Relaxed structures from a DFT study of interstitial Cu in GeSe (Pnma)

They can include metastable forms and reference structures, such as a clean host or a free molecule. Learned potentials proposed many of the starting structures, and made any amorphous part.

A periodic cell (CuGe24Se24, charge +2, atomic moments summing to 0.7 μB), relaxed in r2SCAN+rVV10:
49
Lattice="0 -3.7969 -9.0978 0 -11.3908 0 -10.9665 0 -4.5489" pbc="T T T"
Se -9.355 -12.309 -11.501
Se -9.394 -8.495 -11.52
Se -9.388 -4.702 -11.521
Ge -6.89 -12.265 -10.866
Ge -6.992 -8.479 -10.854
Ge -6.948 -4.69 -10.874
Cu -5.169 -6.829 -10.14
Ge -1.269 -8.583 -9.593
Ge -1.337 -4.807 -9.59
Ge -1.375 -12.431 -9.525
Se -7.235 -10.36 -9.194
Se -7.417 -6.572 -9.186
Se -7.207 -2.794 -9.199
Se -3.895 -12.419 -9.098
Se -3.785 -8.579 -9.01
Se -3.841 -4.906 -9.026
Ge -9.663 -2.826 -8.555
Ge -9.699 -10.422 -8.528
Ge -10.034 -6.644 -8.304
Ge -4.321 -10.548 -7.422
Ge -4.302 -2.919 -7.419
Ge -4.137 -6.744 -7.252
Se -9.245 -12.309 -6.892
Se -1.759 -2.919 -6.859
Se -1.801 -10.492 -6.809
Se -9.329 -8.557 -6.804
Se -1.655 -6.733 -6.757
Se -9.312 -4.694 -6.825
Ge -6.765 -12.289 -6.259
Ge -6.803 -8.46 -6.276
Ge -6.816 -4.706 -6.276
Ge -1.272 -12.401 -5.22
Ge -1.232 -4.774 -5.19
Ge -1.332 -8.641 -5.099
Se -7.132 -10.381 -4.611
Se -7.154 -6.58 -4.579
Se -7.156 -2.8 -4.604
Se -3.751 -12.435 -4.498
Se -3.709 -4.858 -4.515
Se -3.786 -8.633 -4.425
Ge -9.625 -10.398 -4.122
Ge -9.637 -6.628 -4.086
Ge -9.646 -2.799 -4.119
Ge -3.887 -2.962 -2.974
Ge -4.136 -10.564 -2.774
Ge -4.094 -6.73 -2.776
Se -1.61 -6.713 -2.152
Se -1.543 -2.901 -2.222
Se -1.675 -10.517 -2.147

A periodic cell (CuGe24Se24, atomic moments summing to 0.6 μB), relaxed in r2SCAN+rVV10:
49
Lattice="0 -3.7969 -9.0978 0 -11.3908 0 -10.9665 0 -4.5489" pbc="T T T"
Se -9.331 -12.346 -11.531
Se -9.34 -8.54 -11.487
Se -9.305 -4.749 -11.492
Ge -6.884 -8.522 -10.865
Ge -6.813 -4.706 -10.892
Ge -6.973 -12.295 -10.762
Ge -1.24 -8.556 -9.586
Se -7.27 -10.405 -9.155
Se -7.143 -6.618 -9.196
Se -7.2 -2.833 -9.18
Se -3.741 -12.401 -9.12
Se -3.782 -4.857 -9.037
Se -3.74 -8.65 -8.924
Ge -9.618 -6.652 -8.631
Ge -9.682 -2.868 -8.581
Ge -9.736 -10.456 -8.548
Ge -4.09 -2.957 -7.372
Ge -4.087 -10.567 -7.276
Ge -4.106 -6.697 -7.292
Se -9.314 -12.358 -6.897
Se -9.32 -8.529 -6.913
Se -9.29 -4.764 -6.936
Se -1.591 -2.917 -6.845
Se -1.614 -10.526 -6.745
Se -1.635 -6.76 -6.744
Ge -6.813 -12.312 -6.315
Ge -6.816 -8.511 -6.299
Ge -6.797 -4.707 -6.315
Ge -1.313 -12.439 -5.107
Ge -1.308 -4.808 -5.14
Ge -1.428 -8.631 -4.996
Se -3.801 -4.824 -4.703
Se -3.795 -12.527 -4.613
Se -7.162 -10.426 -4.632
Se -7.149 -6.606 -4.636
Se -7.151 -2.829 -4.629
Se -3.898 -8.736 -4.52
Ge -9.636 -10.486 -4.103
Ge -9.621 -6.623 -4.106
Ge -9.626 -2.851 -4.08
Ge -4.122 -10.693 -2.913
Ge -4.131 -3.061 -2.888
Ge -4.09 -5.98 -2.42
Se -1.65 -10.546 -2.25
Cu -4.72 -8.265 -2.282
Se -1.627 -6.594 -2.221
Se -1.665 -2.938 -2.208
Ge -1.274 -8.565 -0.622
Ge -1.321 -1.011 -0.551

A periodic cell (CuGe24Se24, charge +2, net moment 1 μB), relaxed in HSE06:
49
Lattice="0 -3.7969 -9.0978 0 -11.3908 0 -10.9665 0 -4.5489" pbc="T T T"
Se -9.469 -12.316 -11.45
Se -9.402 -8.499 -11.541
Se -9.31 -4.707 -11.52
Ge -6.909 -8.466 -10.864
Ge -6.855 -4.653 -10.885
Ge -7.134 -12.26 -10.683
Ge -1.352 -8.565 -9.579
Ge -1.35 -12.401 -9.527
Ge -1.375 -4.807 -9.535
Se -7.202 -6.573 -9.211
Se -7.244 -2.787 -9.153
Se -3.821 -12.401 -9.059
Se -7.266 -10.352 -9.141
Se -3.824 -8.615 -9.089
Se -3.857 -4.83 -9.045
Ge -9.653 -6.573 -8.57
Ge -9.732 -10.445 -8.478
Ge -9.721 -2.81 -8.463
Ge -4.154 -10.488 -7.395
Ge -4.163 -6.751 -7.38
Ge -4.217 -2.921 -7.411
Se -9.338 -8.483 -6.914
Se -1.64 -6.63 -6.852
Se -9.222 -4.721 -6.869
Se -9.24 -12.301 -6.817
Se -1.661 -10.514 -6.839
Se -1.757 -2.895 -6.749
Ge -6.869 -8.46 -6.384
Ge -6.712 -12.308 -6.241
Ge -6.722 -4.672 -6.241
Ge -0.812 -8.557 -5.43
Ge -1.344 -12.372 -5.103
Ge -1.305 -4.783 -5.115
Se -7.186 -10.325 -4.644
Se -7.228 -6.626 -4.634
Se -7.125 -2.803 -4.56
Se -3.802 -12.396 -4.484
Se -3.573 -8.616 -4.468
Se -3.772 -4.83 -4.485
Ge -9.645 -2.762 -4.154
Ge -9.678 -10.417 -4.067
Ge -9.726 -6.652 -4.093
Cu -5.801 -8.488 -3.509
Ge -4.028 -10.507 -2.804
Ge -3.98 -6.719 -2.825
Ge -4.108 -2.925 -2.813
Se -1.656 -2.885 -2.156
Se -1.611 -10.499 -2.12
Se -1.598 -6.704 -2.113

A periodic cell (CuGe24Se24, charge +1), relaxed in HSE06:
49
Lattice="0 -3.7969 -9.0978 0 -11.3908 0 -10.9665 0 -4.5489" pbc="T T T"
Se -9.263 -12.342 -11.463
Se -9.214 -8.516 -11.46
Se -9.319 -4.756 -11.544
Ge -6.841 -4.657 -10.917
Ge -6.798 -12.319 -10.761
Ge -6.725 -8.538 -10.82
Ge -1.46 -12.413 -9.58
Ge -1.465 -8.583 -9.558
Ge -1.34 -4.796 -9.648
Se -7.064 -6.594 -9.245
Se -7.272 -2.848 -9.167
Se -7.207 -10.418 -9.135
Se -3.8 -4.816 -9.066
Se -3.915 -12.441 -9.019
Se -3.926 -8.61 -9.029
Ge -9.524 -6.642 -8.768
Ge -9.708 -10.474 -8.627
Ge -9.762 -2.826 -8.581
Ge -4.18 -6.7 -7.384
Ge -4.174 -10.537 -7.344
Ge -4.128 -2.967 -7.348
Se -9.217 -8.505 -7.027
Se -9.202 -4.778 -7.01
Se -9.351 -12.329 -6.911
Se -1.687 -10.496 -6.783
Se -1.705 -6.711 -6.79
Se -1.646 -2.916 -6.76
Ge -6.851 -12.297 -6.355
Ge -6.746 -8.529 -6.304
Ge -6.707 -4.675 -6.3
Cu -10.497 -6.629 -5.955
Ge -1.326 -12.385 -5.114
Ge -1.386 -8.585 -5.1
Ge -1.346 -4.832 -5.103
Se -7.186 -10.422 -4.662
Se -3.859 -8.661 -4.57
Se -6.995 -6.623 -4.6
Se -3.832 -4.805 -4.559
Se -7.141 -2.803 -4.647
Se -3.779 -12.427 -4.524
Ge -9.656 -10.439 -4.099
Ge -9.608 -2.868 -4.122
Ge -9.385 -6.631 -3.897
Ge -4.396 -6.747 -2.996
Ge -4.129 -2.935 -2.853
Ge -4.14 -10.548 -2.847
Se -1.683 -10.484 -2.215
Se -1.68 -2.933 -2.197
Se -1.853 -6.709 -2.137

A periodic cell (CuGe24Se24, net moment 1 μB), relaxed in HSE06:
49
Lattice="0 -3.7969 -9.0978 0 -11.3908 0 -10.9665 0 -4.5489" pbc="T T T"
Se -9.35 -12.265 -11.513
Se -9.349 -8.461 -11.514
Se -9.283 -4.682 -11.47
Ge -6.811 -4.647 -10.864
Ge -6.913 -12.222 -10.829
Ge -7.023 -8.464 -10.728
Se -7.217 -6.543 -9.155
Se -7.179 -2.747 -9.181
Se -7.311 -10.366 -9.122
Se -3.688 -8.562 -9.117
Se -3.685 -12.395 -8.956
Se -3.797 -4.727 -9.04
Ge -9.688 -6.567 -8.551
Ge -9.641 -2.791 -8.592
Ge -9.772 -10.391 -8.504
Ge -4.059 -10.466 -7.37
Ge -4.115 -6.653 -7.414
Ge -4.07 -2.917 -7.233
Se -9.315 -12.299 -6.88
Se -9.337 -8.469 -6.88
Se -9.265 -4.662 -6.906
Se -1.59 -10.396 -6.838
Se -1.667 -6.595 -6.755
Se -1.596 -2.884 -6.728
Ge -6.825 -12.223 -6.306
Ge -6.83 -8.435 -6.319
Ge -6.766 -4.649 -6.264
Ge -1.267 -12.297 -5.148
Ge -1.331 -8.512 -5.131
Ge -1.438 -4.739 -4.987
Se -3.737 -12.262 -4.662
Se -3.803 -8.584 -4.652
Se -7.165 -10.333 -4.626
Se -7.174 -6.572 -4.631
Se -7.116 -2.743 -4.614
Se -3.907 -4.675 -4.533
Ge -9.629 -10.403 -4.063
Ge -9.631 -6.591 -4.12
Ge -9.589 -2.738 -4.1
Ge -4.101 -2.692 -2.961
Ge -4.097 -10.42 -2.905
Ge -4.102 -7.389 -2.447
Cu -4.769 -5.092 -2.257
Se -1.648 -2.796 -2.304
Se -1.637 -10.431 -2.219
Se -1.618 -6.732 -2.231
Ge -1.243 -4.742 -0.66
Ge -1.342 -0.946 -0.556
Ge -1.202 -8.55 -0.531

A periodic cell (CuGe24Se24, charge -1), relaxed in HSE06:
49
Lattice="0 -3.7969 -9.0978 0 -11.3908 0 -10.9665 0 -4.5489" pbc="T T T"
Se -9.294 -12.325 -11.461
Se -9.322 -8.509 -11.463
Se -9.212 -4.718 -11.475
Ge -6.706 -4.695 -10.863
Ge -6.886 -8.503 -10.814
Ge -6.891 -12.237 -10.747
Ge -1.443 -12.335 -9.67
Ge -1.171 -8.526 -9.567
Se -7.13 -6.584 -9.154
Se -7.122 -2.788 -9.184
Se -7.28 -10.375 -9.115
Se -3.806 -12.366 -8.956
Se -3.756 -4.824 -9.021
Se -3.605 -8.726 -8.8
Ge -9.599 -6.591 -8.596
Ge -9.608 -2.819 -8.606
Ge -9.742 -10.423 -8.519
Ge -4.007 -6.694 -7.29
Ge -3.963 -2.934 -7.279
Ge -3.994 -10.634 -7.004
Se -9.27 -12.329 -6.893
Se -9.33 -8.491 -6.89
Se -9.208 -4.705 -6.929
Se -1.464 -2.85 -6.852
Se -1.54 -6.705 -6.753
Se -1.491 -10.483 -6.688
Ge -6.837 -8.508 -6.357
Ge -6.777 -12.289 -6.283
Ge -6.712 -4.66 -6.269
Ge -1.317 -12.398 -5.06
Ge -1.308 -4.735 -5.141
Ge -1.405 -8.552 -4.98
Se -3.796 -12.449 -4.779
Se -3.763 -4.743 -4.819
Se -3.895 -8.688 -4.676
Se -7.178 -6.609 -4.659
Se -7.16 -10.385 -4.64
Se -7.135 -2.803 -4.593
Ge -9.632 -10.449 -4.053
Ge -9.61 -2.805 -4.064
Ge -9.667 -6.635 -4.02
Cu -5.326 -7.457 -3.163
Ge -4.174 -10.616 -3.105
Ge -4.079 -3.211 -2.769
Se -1.747 -10.479 -2.275
Ge -4.024 -5.702 -2.269
Se -1.66 -6.547 -2.174
Se -1.632 -2.928 -2.192
Ge -1.347 -0.955 -0.596

A periodic cell (CuGe24Se24, charge +3), relaxed in HSE06:
49
Lattice="0 -3.7969 -9.0978 0 -11.3908 0 -10.9665 0 -4.5489" pbc="T T T"
Se -9.396 -8.487 -11.559
Se -9.468 -12.309 -11.464
Se -9.304 -4.695 -11.533
Ge -6.907 -8.452 -10.877
Ge -6.861 -4.621 -10.901
Ge -7.155 -12.235 -10.679
Ge -1.36 -8.585 -9.568
Ge -1.36 -12.428 -9.498
Ge -1.379 -4.828 -9.515
Se -7.192 -6.549 -9.234
Se -7.243 -2.762 -9.166
Se -3.826 -12.423 -9.061
Se -7.265 -10.337 -9.143
Se -3.832 -8.636 -9.107
Se -3.862 -4.846 -9.058
Ge -9.639 -6.566 -8.57
Ge -9.733 -10.44 -8.461
Ge -9.721 -2.793 -8.44
Ge -4.187 -10.501 -7.41
Ge -4.205 -6.763 -7.408
Ge -4.265 -2.937 -7.433
Se -9.315 -8.468 -6.912
Se -1.673 -6.634 -6.861
Se -9.203 -4.712 -6.873
Se -9.201 -12.282 -6.803
Se -1.694 -10.509 -6.843
Se -1.805 -2.9 -6.747
Ge -6.848 -8.447 -6.373
Ge -6.672 -12.302 -6.21
Ge -6.702 -4.667 -6.226
Ge -0.769 -8.548 -5.468
Ge -1.335 -12.367 -5.119
Ge -1.28 -4.787 -5.142
Se -7.177 -10.3 -4.626
Se -7.218 -6.617 -4.629
Se -3.798 -12.41 -4.461
Se -3.575 -8.636 -4.484
Se -3.756 -4.843 -4.461
Se -7.128 -2.799 -4.548
Ge -9.649 -2.747 -4.171
Ge -9.675 -10.411 -4.078
Ge -9.719 -6.643 -4.107
Cu -5.769 -8.488 -3.465
Ge -3.974 -6.747 -2.863
Ge -4.027 -10.518 -2.809
Ge -4.102 -2.938 -2.786
Se -1.628 -10.517 -2.092
Se -1.637 -6.739 -2.083
Se -1.655 -2.902 -2.139

A periodic cell (CuGe24Se24, charge +2, net moment 1 μB), relaxed in DD-RSH-CAM:
49
Lattice="0 -3.7969 -9.0978 0 -11.3908 0 -10.9665 0 -4.5489" pbc="T T T"
Se -9.397 -8.499 -11.528
Se -9.313 -4.719 -11.502
Se -9.471 -12.315 -11.431
Ge -6.893 -8.468 -10.857
Ge -6.844 -4.639 -10.88
Ge -7.123 -12.26 -10.662
Ge -1.331 -8.556 -9.573
Ge -1.335 -12.391 -9.536
Ge -1.359 -4.819 -9.534
Se -7.209 -6.566 -9.211
Se -3.81 -12.407 -9.058
Se -7.292 -10.343 -9.122
Se -3.811 -8.617 -9.083
Se -3.852 -4.823 -9.05
Se -7.262 -2.792 -9.129
Ge -9.665 -6.578 -8.569
Ge -9.76 -10.438 -8.476
Ge -9.744 -2.816 -8.463
Ge -4.162 -10.495 -7.393
Ge -4.171 -6.748 -7.379
Ge -4.226 -2.92 -7.406
Se -1.66 -10.509 -6.85
Se -9.363 -8.484 -6.896
Se -1.638 -6.629 -6.862
Se -9.243 -4.721 -6.861
Se -9.257 -12.302 -6.816
Se -1.746 -2.884 -6.778
Ge -6.888 -8.457 -6.402
Ge -6.72 -12.312 -6.251
Ge -6.731 -4.678 -6.247
Ge -0.82 -8.553 -5.415
Ge -1.314 -12.373 -5.117
Ge -1.285 -4.769 -5.137
Se -7.223 -10.343 -4.674
Se -7.263 -6.618 -4.651
Se -7.131 -2.805 -4.567
Se -3.779 -12.392 -4.485
Se -3.518 -8.609 -4.462
Se -3.746 -4.84 -4.481
Ge -9.702 -10.428 -4.051
Ge -9.76 -6.649 -4.081
Ge -9.656 -2.769 -4.144
Cu -5.797 -8.495 -3.537
Ge -4.006 -10.51 -2.805
Ge -3.951 -6.718 -2.809
Ge -4.117 -2.93 -2.821
Se -1.655 -2.889 -2.168
Se -1.589 -10.512 -2.123
Se -1.559 -6.683 -2.126

A periodic cell (CuGe24Se24, charge +1), relaxed in DD-RSH-CAM:
49
Lattice="0 -3.7969 -9.0978 0 -11.3908 0 -10.9665 0 -4.5489" pbc="T T T"
Ge -9.391 -10.431 -12.954
Se -9.321 -4.753 -11.527
Se -9.258 -12.353 -11.428
Se -9.205 -8.51 -11.427
Ge -6.825 -4.652 -10.922
Ge -6.771 -12.324 -10.775
Ge -6.702 -8.54 -10.823
Ge -1.485 -12.418 -9.589
Ge -1.495 -8.574 -9.567
Se -7.049 -6.589 -9.25
Se -7.262 -2.84 -9.169
Se -7.202 -10.429 -9.145
Se -3.793 -4.815 -9.06
Se -3.925 -12.45 -9.013
Se -3.941 -8.607 -9.012
Ge -9.509 -6.637 -8.772
Ge -9.705 -10.478 -8.626
Ge -9.754 -2.831 -8.581
Ge -4.194 -6.691 -7.366
Ge -4.19 -10.541 -7.33
Ge -4.139 -2.973 -7.334
Se -9.191 -8.514 -7.036
Se -9.181 -4.769 -7.007
Se -9.354 -12.335 -6.907
Se -1.684 -10.493 -6.802
Se -1.701 -6.715 -6.807
Se -1.639 -2.911 -6.778
Ge -6.843 -12.295 -6.356
Ge -6.719 -8.53 -6.31
Ge -6.68 -4.67 -6.301
Cu -10.505 -6.634 -5.957
Ge -1.324 -12.38 -5.121
Ge -1.382 -8.587 -5.107
Ge -1.337 -4.829 -5.117
Se -7.191 -10.418 -4.662
Se -3.856 -8.667 -4.57
Se -7.009 -6.619 -4.602
Se -3.824 -4.8 -4.561
Se -7.146 -2.801 -4.644
Se -3.782 -12.431 -4.529
Ge -9.666 -10.437 -4.09
Ge -9.616 -2.868 -4.107
Ge -4.412 -6.746 -2.999
Ge -4.153 -2.935 -2.854
Ge -4.159 -10.553 -2.848
Se -1.687 -10.48 -2.23
Se -1.889 -6.705 -2.151
Se -1.689 -2.936 -2.217
Ge -1.334 -1.002 -0.564

A periodic cell (CuGe24Se24, net moment 1 μB), relaxed in DD-RSH-CAM:
49
Lattice="0 -3.7969 -9.0978 0 -11.3908 0 -10.9665 0 -4.5489" pbc="T T T"
Se -9.352 -12.264 -11.509
Se -9.393 -8.455 -11.504
Se -9.285 -4.684 -11.464
Ge -6.801 -4.647 -10.864
Ge -6.908 -12.22 -10.828
Ge -7.059 -8.451 -10.735
Se -7.178 -2.746 -9.179
Se -7.325 -10.359 -9.124
Se -3.678 -8.559 -9.083
Se -7.235 -6.538 -9.15
Se -3.679 -12.39 -8.968
Se -3.797 -4.732 -9.045
Ge -9.651 -2.79 -8.591
Ge -9.79 -10.394 -8.497
Ge -9.709 -6.56 -8.539
Ge -4.063 -10.47 -7.361
Ge -4.12 -6.648 -7.397
Ge -4.079 -2.922 -7.239
Se -9.316 -12.301 -6.872
Se -9.337 -8.47 -6.874
Se -9.269 -4.652 -6.894
Se -1.583 -10.404 -6.838
Se -1.659 -6.601 -6.755
Se -1.591 -2.876 -6.75
Ge -6.815 -12.223 -6.303
Ge -6.817 -8.427 -6.317
Ge -6.754 -4.647 -6.263
Ge -1.247 -12.302 -5.151
Ge -1.31 -8.518 -5.13
Ge -1.414 -4.731 -5.006
Se -3.729 -12.268 -4.67
Se -3.795 -8.595 -4.66
Se -7.165 -10.329 -4.624
Se -7.177 -6.565 -4.62
Se -3.881 -4.681 -4.555
Se -7.12 -2.745 -4.608
Ge -9.638 -10.405 -4.062
Ge -9.647 -6.59 -4.12
Ge -9.608 -2.733 -4.102
Ge -4.096 -2.688 -2.982
Ge -4.103 -10.432 -2.899
Ge -4.101 -7.417 -2.455
Cu -4.772 -5.091 -2.251
Se -1.64 -2.794 -2.312
Se -1.632 -10.44 -2.222
Se -1.618 -6.726 -2.245
Ge -1.233 -4.74 -0.658
Ge -1.33 -0.949 -0.552
Ge -1.186 -8.547 -0.54

A periodic cell (CuGe24Se24, charge -1), relaxed in DD-RSH-CAM:
49
Lattice="0 -3.7969 -9.0978 0 -11.3908 0 -10.9665 0 -4.5489" pbc="T T T"
Ge -9.695 -10.431 -13.114
Se -9.314 -12.332 -11.45
Se -9.329 -8.505 -11.458
Se -9.213 -4.717 -11.469
Ge -6.694 -4.692 -10.862
Ge -6.883 -8.503 -10.817
Ge -6.907 -12.259 -10.73
Ge -1.431 -12.337 -9.675
Ge -1.149 -8.516 -9.574
Se -7.131 -6.587 -9.155
Se -7.136 -2.798 -9.163
Se -7.288 -10.374 -9.113
Se -3.801 -12.365 -8.963
Se -3.754 -4.821 -9.028
Se -3.594 -8.724 -8.794
Ge -9.612 -6.592 -8.599
Ge -9.63 -2.822 -8.602
Ge -9.76 -10.422 -8.516
Ge -4.013 -6.686 -7.286
Ge -3.971 -2.937 -7.277
Ge -4.001 -10.636 -6.998
Se -9.27 -12.327 -6.888
Se -9.338 -8.491 -6.886
Se -9.219 -4.707 -6.927
Se -1.464 -2.851 -6.853
Se -1.536 -6.705 -6.759
Se -1.484 -10.501 -6.711
Ge -6.835 -8.5 -6.356
Ge -6.767 -12.286 -6.28
Ge -6.71 -4.654 -6.273
Ge -1.304 -12.399 -5.063
Ge -1.299 -4.738 -5.142
Ge -1.373 -8.57 -4.999
Se -3.798 -12.461 -4.783
Se -3.764 -4.75 -4.808
Se -3.861 -8.692 -4.702
Se -7.206 -6.596 -4.667
Se -7.163 -10.379 -4.635
Se -7.137 -2.801 -4.587
Ge -9.648 -10.451 -4.052
Ge -9.622 -2.801 -4.065
Cu -5.319 -7.465 -3.172
Ge -4.175 -10.616 -3.117
Ge -4.077 -3.188 -2.768
Se -1.742 -10.486 -2.281
Se -1.642 -6.544 -2.18
Ge -4.013 -5.69 -2.238
Se -1.621 -2.913 -2.2
Ge -1.33 -0.951 -0.589

A periodic cell (CuGe24Se24, charge +3), relaxed in DD-RSH-CAM:
49
Lattice="0 -3.7969 -9.0978 0 -11.3908 0 -10.9665 0 -4.5489" pbc="T T T"
Se -9.393 -8.497 -11.543
Se -9.31 -4.715 -11.519
Se -9.473 -12.299 -11.447
Ge -6.891 -8.444 -10.872
Ge -6.852 -4.608 -10.899
Ge -7.145 -12.24 -10.663
Ge -1.339 -8.576 -9.561
Ge -1.346 -12.416 -9.504
Ge -1.366 -4.835 -9.512
Se -7.203 -6.535 -9.234
Se -3.818 -12.424 -9.061
Se -7.296 -10.324 -9.135
Se -3.819 -8.635 -9.098
Se -3.859 -4.847 -9.061
Se -7.263 -2.775 -9.144
Ge -9.654 -6.573 -8.566
Ge -9.76 -10.432 -8.459
Ge -9.747 -2.799 -8.445
Ge -4.201 -10.505 -7.407
Ge -4.219 -6.764 -7.4
Ge -4.272 -2.938 -7.43
Se -1.696 -10.503 -6.853
Se -9.338 -8.471 -6.891
Se -1.674 -6.629 -6.871
Se -9.227 -4.711 -6.867
Se -9.227 -12.286 -6.8
Se -1.79 -2.891 -6.775
Ge -6.862 -8.451 -6.388
Ge -6.683 -12.305 -6.228
Ge -6.714 -4.673 -6.231
Ge -0.776 -8.543 -5.454
Ge -1.251 -4.773 -5.161
Ge -1.3 -12.368 -5.134
Se -7.213 -10.326 -4.661
Se -7.255 -6.612 -4.647
Se -7.135 -2.796 -4.556
Se -3.769 -12.407 -4.462
Se -3.511 -8.626 -4.466
Se -3.723 -4.846 -4.463
Ge -9.66 -2.762 -4.16
Ge -9.698 -10.42 -4.055
Ge -9.755 -6.64 -4.102
Cu -5.763 -8.498 -3.496
Ge -4.005 -10.525 -2.807
Ge -3.944 -6.735 -2.845
Ge -4.108 -2.944 -2.797
Se -1.602 -10.527 -2.094
Se -1.591 -6.718 -2.093
Se -1.653 -2.904 -2.144
